Relaxed structures: Ta2TiMoSi4

In Ta2TiMoSi4, every Mo atom was replaced by V or W. Each began in the structure of Ta2TiMoSi4, and the atoms and the lattice relaxed within its symmetry.

Ta2TiMoSi4 (Pmm2), relaxed in r2SCAN (our DFT code) (doubtful):
{"group": "Pmm2", "cell": {"a": 3.003, "b": 7.993, "c": 5.092}, "sites": [["Mo", "1a", 0, 0, 0.971], ["Si", "2g", 0, 0.2489, 0.6357], ["Si", "2h", 0.5, 0.2427, 0.1278], ["Ta", "1b", 0, 0.5, 0.9699], ["Ta", "1c", 0.5, 0, 0.4694], ["Ti", "1d", 0.5, 0.5, 0.4688]]}

Ta2TiMoSi4 (Pmm2), relaxed in PBEsol (our DFT code):
{"group": "Pmm2", "cell": {"a": 2.982, "b": 8.008, "c": 5.044}, "sites": [["Mo", "1a", 0, 0, 0.9709], ["Si", "2g", 0, 0.2494, 0.6347], ["Si", "2h", 0.5, 0.2434, 0.1281], ["Ta", "1b", 0, 0.5, 0.9703], ["Ta", "1c", 0.5, 0, 0.4701], ["Ti", "1d", 0.5, 0.5, 0.4691]]}

Ta2TiMoSi4 (Pmm2), relaxed in optB86b-vdW (VASP):
{"group": "Pmm2", "cell": {"a": 3.0, "b": 8.018, "c": 5.112}, "sites": [["Mo", "1a", 0, 0, 0.9705], ["Si", "2g", 0, 0.2492, 0.6353], ["Si", "2h", 0.5, 0.243, 0.1287], ["Ta", "1b", 0, 0.5, 0.9697], ["Ta", "1c", 0.5, 0, 0.4693], ["Ti", "1d", 0.5, 0.5, 0.4684]]}

Ta2TiMoSi4 (Pmm2), relaxed in r2SCAN+SOC (our DFT code):
{"group": "Pmm2", "cell": {"a": 3.005, "b": 7.983, "c": 5.092}, "sites": [["Mo", "1a", 0, 0, 0.9709], ["Si", "2g", 0, 0.249, 0.6355], ["Si", "2h", 0.5, 0.2428, 0.1279], ["Ta", "1b", 0, 0.5, 0.97], ["Ta", "1c", 0.5, 0, 0.4694], ["Ti", "1d", 0.5, 0.5, 0.4689]]}

Ta2TiMoSi4 (Pmm2), relaxed in OFR2 (VASP):
{"group": "Pmm2", "cell": {"a": 2.985, "b": 7.968, "c": 5.109}, "sites": [["Mo", "1a", 0, 0, 0.9702], ["Si", "2g", 0, 0.2485, 0.6368], ["Si", "2h", 0.5, 0.2426, 0.1283], ["Ta", "1b", 0, 0.5, 0.9691], ["Ta", "1c", 0.5, 0, 0.4685], ["Ti", "1d", 0.5, 0.5, 0.4679]]}

Ta2TiMoSi4 (Pmm2), relaxed in HSE06 (our DFT code):
{"group": "Pmm2", "cell": {"a": 2.982, "b": 7.944, "c": 5.128}, "sites": [["Mo", "1a", 0, 0, 0.9701], ["Si", "2g", 0, 0.2487, 0.637], ["Si", "2h", 0.5, 0.2408, 0.1281], ["Ta", "1b", 0, 0.5, 0.9696], ["Ta", "1c", 0.5, 0, 0.4686], ["Ti", "1d", 0.5, 0.5, 0.4676]]}

Ta2TiMoSi4 (Pmm2), relaxed in HISS (our DFT code):
{"group": "Pmm2", "cell": {"a": 2.993, "b": 7.904, "c": 5.078}, "sites": [["Mo", "1a", 0, 0, 0.97], ["Si", "2g", 0, 0.2493, 0.636], ["Si", "2h", 0.5, 0.2408, 0.1279], ["Ta", "1b", 0, 0.5, 0.9706], ["Ta", "1c", 0.5, 0, 0.4691], ["Ti", "1d", 0.5, 0.5, 0.4685]]}

Ta2TiVSi4 (Pmm2), relaxed in r2SCAN (our DFT code) (doubtful):
{"group": "Pmm2", "cell": {"a": 3.036, "b": 8.09, "c": 4.849}, "sites": [["Si", "2g", 0, 0.2481, 0.6342], ["Si", "2h", 0.5, 0.2419, 0.1165], ["Ta", "1b", 0, 0.5, 0.9775], ["Ta", "1c", 0.5, 0, 0.4758], ["Ti", "1d", 0.5, 0.5, 0.4742], ["V", "1a", 0, 0, 0.9771]]}

Ta2TiVSi4 (Pmm2), relaxed in PBEsol (our DFT code):
{"group": "Pmm2", "cell": {"a": 2.986, "b": 8.099, "c": 4.859}, "sites": [["Si", "2g", 0, 0.2484, 0.6347], ["Si", "2h", 0.5, 0.2421, 0.1199], ["Ta", "1b", 0, 0.5, 0.9756], ["Ta", "1c", 0.5, 0, 0.4741], ["Ti", "1d", 0.5, 0.5, 0.4724], ["V", "1a", 0, 0, 0.9746]]}

Ta2TiVSi4 (Pmm2), relaxed in r2SCAN+SOC (our DFT code):
{"group": "Pmm2", "cell": {"a": 3.032, "b": 8.085, "c": 4.854}, "sites": [["Si", "2g", 0, 0.2481, 0.6346], ["Si", "2h", 0.5, 0.2419, 0.1167], ["Ta", "1b", 0, 0.5, 0.9773], ["Ta", "1c", 0.5, 0, 0.4755], ["Ti", "1d", 0.5, 0.5, 0.4738], ["V", "1a", 0, 0, 0.9768]]}

Ta2TiVSi4 (Pmm2), relaxed in OFR2 (VASP):
{"group": "Pmm2", "cell": {"a": 3.023, "b": 8.076, "c": 4.847}, "sites": [["Si", "2g", 0, 0.248, 0.635], ["Si", "2h", 0.5, 0.242, 0.1172], ["Ta", "1b", 0, 0.5, 0.977], ["Ta", "1c", 0.5, 0, 0.4749], ["Ti", "1d", 0.5, 0.5, 0.4735], ["V", "1a", 0, 0, 0.9763]]}

Ta2TiVSi4 (Pmm2), relaxed in HSE06 (our DFT code):
{"group": "Pmm2", "cell": {"a": 3.122, "b": 8.019, "c": 4.725}, "sites": [["Si", "2g", 0, 0.25, 0.6244], ["Si", "2h", 0.5, 0.2421, 0.1117], ["Ta", "1b", 0, 0.5, 0.9848], ["Ta", "1c", 0.5, 0, 0.4846], ["Ti", "1d", 0.5, 0.5, 0.4807], ["V", "1a", 0, 0, 0.9837]]}

Ta2TiVSi4 (Pmm2), relaxed in HISS (our DFT code) (doubtful: it relaxed to a cell whose proportions differ from the given one's by over 8%):
{"group": "Pmm2", "cell": {"a": 3.256, "b": 7.779, "c": 4.604}, "sites": [["Si", "2g", 0, 0.2524, 0.605], ["Si", "2h", 0.5, 0.241, 0.0964], ["Ta", "1b", 0, 0.5, 0.0024], ["Ta", "1c", 0.5, 0, 0.5021], ["Ti", "1d", 0.5, 0.5, 0.4984], ["V", "1a", 0, 0, 0.0002]]}

Ta2TiWSi4 (Pmm2), relaxed in PBEsol (our DFT code):
{"group": "Pmm2", "cell": {"a": 3.0, "b": 7.995, "c": 5.023}, "sites": [["Si", "2g", 0, 0.2504, 0.6327], ["Si", "2h", 0.5, 0.2449, 0.1293], ["Ta", "1b", 0, 0.5, 0.9709], ["Ta", "1c", 0.5, 0, 0.4707], ["Ti", "1d", 0.5, 0.5, 0.47], ["W", "1a", 0, 0, 0.9704]]}

Ta2TiWSi4 (Pmm2), relaxed in optB86b-vdW (VASP):
{"group": "Pmm2", "cell": {"a": 3.022, "b": 8.003, "c": 5.085}, "sites": [["Si", "2g", 0, 0.2503, 0.6331], ["Si", "2h", 0.5, 0.2445, 0.1297], ["Ta", "1b", 0, 0.5, 0.9705], ["Ta", "1c", 0.5, 0, 0.4703], ["Ti", "1d", 0.5, 0.5, 0.4695], ["W", "1a", 0, 0, 0.9703]]}

Ta2TiWSi4 (Pmm2), relaxed in r2SCAN+SOC (our DFT code):
{"group": "Pmm2", "cell": {"a": 3.027, "b": 7.961, "c": 5.068}, "sites": [["Si", "2g", 0, 0.2501, 0.6333], ["Si", "2h", 0.5, 0.2443, 0.1292], ["Ta", "1b", 0, 0.5, 0.9706], ["Ta", "1c", 0.5, 0, 0.4702], ["Ti", "1d", 0.5, 0.5, 0.4698], ["W", "1a", 0, 0, 0.9704]]}

Ta2TiWSi4 (Pmm2), relaxed in OFR2 (VASP):
{"group": "Pmm2", "cell": {"a": 3.015, "b": 7.962, "c": 5.056}, "sites": [["Si", "2g", 0, 0.2499, 0.6337], ["Si", "2h", 0.5, 0.2443, 0.1291], ["Ta", "1b", 0, 0.5, 0.9707], ["Ta", "1c", 0.5, 0, 0.4701], ["Ti", "1d", 0.5, 0.5, 0.4695], ["W", "1a", 0, 0, 0.9703]]}

Ta2TiWSi4 (Pmm2), relaxed in HSE06 (our DFT code):
{"group": "Pmm2", "cell": {"a": 3.017, "b": 7.919, "c": 5.092}, "sites": [["Si", "2g", 0, 0.2498, 0.6342], ["Si", "2h", 0.5, 0.243, 0.1297], ["Ta", "1b", 0, 0.5, 0.9706], ["Ta", "1c", 0.5, 0, 0.4692], ["Ti", "1d", 0.5, 0.5, 0.469], ["W", "1a", 0, 0, 0.9694]]}

Ta2TiWSi4 (Pmm2), relaxed in HISS (our DFT code):
{"group": "Pmm2", "cell": {"a": 3.016, "b": 7.875, "c": 5.067}, "sites": [["Si", "2g", 0, 0.2502, 0.6333], ["Si", "2h", 0.5, 0.2428, 0.1296], ["Ta", "1b", 0, 0.5, 0.971], ["Ta", "1c", 0.5, 0, 0.4697], ["Ti", "1d", 0.5, 0.5, 0.4697], ["W", "1a", 0, 0, 0.9699]]}
